Relaxed structures: AuSn

Biaxial strain was applied to AuSn in the (11-20) plane. Positive strain is tensile. The atoms and the rest of the lattice relaxed, so that the only stress is the imposed one.

AuSn (P63/mmc), relaxed in PW91 (VASP):
{"group": "P6_3/mmc", "cell": {"a": 4.419, "c": 5.66}, "sites": [["Au", "2a", 0, 0, 0], ["Sn", "2c", "1/3", "2/3", 0.25]]}

AuSn (P63/mmc), -1.6% biaxial strain in the (11-20) plane, relaxed in PBEsol (our DFT code):
{"group": "Cmcm", "cell": {"a": 4.418, "b": 7.39, "c": 5.446}, "sites": [["Au", "4a", 0, 0, 0], ["Sn", "4c", 0, 0.338, 0.75]]}

AuSn (P63/mmc), -1.6% biaxial strain in the (11-20) plane, relaxed in PW91 (VASP):
{"group": "Cmcm", "cell": {"a": 4.507, "b": 7.532, "c": 5.569}, "sites": [["Au", "4a", 0, 0, 0], ["Sn", "4c", 0, 0.3384, 0.75]]}

AuSn (P63/mmc), -1.6% biaxial strain in the (11-20) plane, relaxed in r2SCAN (our DFT code):
{"group": "Cmcm", "cell": {"a": 4.436, "b": 7.428, "c": 5.493}, "sites": [["Au", "4a", 0, 0, 0], ["Sn", "4c", 0, 0.3379, 0.75]]}

AuSn (P63/mmc), -1.6% biaxial strain in the (11-20) plane, relaxed in PBE (CP2K):
{"group": "Cmcm", "cell": {"a": 4.53, "b": 7.573, "c": 5.551}, "sites": [["Au", "4a", 0, 0, 0], ["Sn", "4c", 0, 0.3383, 0.75]]}

AuSn (P63/mmc), -0.8% biaxial strain in the (11-20) plane, relaxed in PBEsol (our DFT code):
{"group": "Cmcm", "cell": {"a": 4.377, "b": 7.45, "c": 5.49}, "sites": [["Au", "4a", 0, 0, 0], ["Sn", "4c", 0, 0.3356, 0.75]]}

AuSn (P63/mmc), -0.8% biaxial strain in the (11-20) plane, relaxed in PW91 (VASP):
{"group": "Cmcm", "cell": {"a": 4.465, "b": 7.593, "c": 5.615}, "sites": [["Au", "4a", 0, 0, 0], ["Sn", "4c", 0, 0.336, 0.75]]}

AuSn (P63/mmc), -0.8% biaxial strain in the (11-20) plane, relaxed in r2SCAN (our DFT code):
{"group": "Cmcm", "cell": {"a": 4.397, "b": 7.489, "c": 5.537}, "sites": [["Au", "4a", 0, 0, 0], ["Sn", "4c", 0, 0.3355, 0.75]]}

AuSn (P63/mmc), -0.8% biaxial strain in the (11-20) plane, relaxed in PBE (CP2K):
{"group": "Cmcm", "cell": {"a": 4.487, "b": 7.634, "c": 5.596}, "sites": [["Au", "4a", 0, 0, 0], ["Sn", "4c", 0, 0.3358, 0.75]]}

AuSn (P63/mmc), +0.8% biaxial strain in the (11-20) plane, relaxed in PBEsol (our DFT code):
{"group": "Cmcm", "cell": {"a": 4.291, "b": 7.57, "c": 5.579}, "sites": [["Au", "4a", 0, 0, 0], ["Sn", "4c", 0, 0.3308, 0.25]]}

AuSn (P63/mmc), +0.8% biaxial strain in the (11-20) plane, relaxed in PW91 (VASP):
{"group": "Cmcm", "cell": {"a": 4.372, "b": 7.716, "c": 5.705}, "sites": [["Au", "4a", 0, 0, 0], ["Sn", "4c", 0, 0.3307, 0.25]]}

AuSn (P63/mmc), +0.8% biaxial strain in the (11-20) plane, relaxed in PBE (CP2K):
{"group": "Cmcm", "cell": {"a": 4.397, "b": 7.758, "c": 5.686}, "sites": [["Au", "4a", 0, 0, 0], ["Sn", "4c", 0, 0.3307, 0.25]]}

AuSn (P63/mmc), +1.6% biaxial strain in the (11-20) plane, relaxed in PBEsol (our DFT code):
{"group": "Cmcm", "cell": {"a": 4.244, "b": 7.63, "c": 5.623}, "sites": [["Au", "4a", 0, 0, 0], ["Sn", "4c", 0, 0.3282, 0.25]]}

AuSn (P63/mmc), +1.6% biaxial strain in the (11-20) plane, relaxed in PW91 (VASP):
{"group": "Cmcm", "cell": {"a": 4.325, "b": 7.777, "c": 5.751}, "sites": [["Au", "4a", 0, 0, 0], ["Sn", "4c", 0, 0.328, 0.25]]}

AuSn (P63/mmc), +1.6% biaxial strain in the (11-20) plane, relaxed in r2SCAN (our DFT code):
{"group": "Cmcm", "cell": {"a": 4.271, "b": 7.67, "c": 5.671}, "sites": [["Au", "4a", 0, 0, 0], ["Sn", "4c", 0, 0.3284, 0.25]]}

AuSn (P63/mmc), +1.6% biaxial strain in the (11-20) plane, relaxed in PBE (CP2K):
{"group": "Cmcm", "cell": {"a": 4.351, "b": 7.819, "c": 5.731}, "sites": [["Au", "4a", 0, 0, 0], ["Sn", "4c", 0, 0.3281, 0.25]]}

AuSn (P63/mmc), +1.6% biaxial strain in the (11-20) plane, other dimensions held, relaxed in PBEsol (our DFT code):
{"group": "Cmcm", "cell": {"a": 4.336, "b": 7.63, "c": 5.623}, "sites": [["Au", "4a", 0, 0, 0], ["Sn", "4c", 0, 0.3312, 0.25]]}

AuSn (P63/mmc), +1.6% biaxial strain in the (11-20) plane, other dimensions held, relaxed in PW91 (VASP):
{"group": "Cmcm", "cell": {"a": 4.419, "b": 7.777, "c": 5.751}, "sites": [["Au", "4a", 0, 0, 0], ["Sn", "4c", 0, 0.3312, 0.25]]}

AuSn (P63/mmc), +1.6% biaxial strain in the (11-20) plane, other dimensions held, relaxed in r2SCAN (our DFT code):
{"group": "Cmcm", "cell": {"a": 4.358, "b": 7.67, "c": 5.671}, "sites": [["Au", "4a", 0, 0, 0], ["Sn", "4c", 0, 0.3313, 0.25]]}

AuSn (P63/mmc), +1.6% biaxial strain in the (11-20) plane, other dimensions held, relaxed in PBE (CP2K):
{"group": "Cmcm", "cell": {"a": 4.443, "b": 7.819, "c": 5.731}, "sites": [["Au", "4a", 0, 0, 0], ["Sn", "4c", 0, 0.3311, 0.25]]}
